Relaxed structures: FeZn13

Biaxial strain was applied to FeZn13 in the (001) plane. Positive strain is tensile. The atoms and the rest of the lattice relaxed, so that the only stress is the imposed one.

FeZn13 (C2/m), relaxed in PBEsol (GPAW):
{"group": "C2/m", "cell": {"a": 10.575, "b": 7.431, "c": 4.982, "beta": 100.94}, "sites": [["Fe", "2c", 0, 0, 0.5], ["Zn", "2a", 0, 0, 0], ["Zn", "4i", 0.114, 0.5, 0.9354], ["Zn", "4i", 0.2216, 0, 0.3727], ["Zn", "8j", 0.0761, 0.2934, 0.317], ["Zn", "8j", 0.1758, 0.1801, 0.8007]]}

FeZn13 (C2/m), -0.8% biaxial strain in the (001) plane, relaxed in PBEsol (GPAW):
{"group": "C2/m", "cell": {"a": 10.49, "b": 7.371, "c": 5.013, "beta": 100.82}, "sites": [["Fe", "2c", 0, 0, 0.5], ["Zn", "2a", 0, 0, 0], ["Zn", "4i", 0.1142, 0.5, 0.9366], ["Zn", "4i", 0.2217, 0, 0.372], ["Zn", "8j", 0.0761, 0.2946, 0.318], ["Zn", "8j", 0.1763, 0.1805, 0.7994]]}

FeZn13 (C2/m), +0.8% biaxial strain in the (001) plane, relaxed in PBEsol (GPAW):
{"group": "C2/m", "cell": {"a": 10.66, "b": 7.49, "c": 4.953, "beta": 101.08}, "sites": [["Fe", "2c", 0, 0, 0.5], ["Zn", "2a", 0, 0, 0], ["Zn", "4i", 0.114, 0.5, 0.9344], ["Zn", "4i", 0.2216, 0, 0.3736], ["Zn", "8j", 0.0762, 0.2921, 0.3159], ["Zn", "8j", 0.1753, 0.1797, 0.8021]]}

FeZn13 (C2/m), +1.6% biaxial strain in the (001) plane, relaxed in PBEsol (GPAW):
{"group": "C2/m", "cell": {"a": 10.744, "b": 7.55, "c": 4.925, "beta": 101.2}, "sites": [["Fe", "2c", 0, 0, 0.5], ["Zn", "2a", 0, 0, 0], ["Zn", "4i", 0.114, 0.5, 0.9338], ["Zn", "4i", 0.2216, 0, 0.3744], ["Zn", "8j", 0.0761, 0.2907, 0.3146], ["Zn", "8j", 0.1747, 0.1794, 0.8035]]}

FeZn13 (C2/m), +1.6% biaxial strain in the (001) plane, other dimensions held, relaxed in PBEsol (GPAW):
{"group": "C2/m", "cell": {"a": 10.744, "b": 7.55, "c": 4.985, "beta": 101.11}, "sites": [["Fe", "2c", 0, 0, 0.5], ["Zn", "2a", 0, 0, 0], ["Zn", "4i", 0.1144, 0.5, 0.9365], ["Zn", "4i", 0.2217, 0, 0.3745], ["Zn", "8j", 0.0757, 0.2905, 0.3147], ["Zn", "8j", 0.175, 0.18, 0.8016]]}
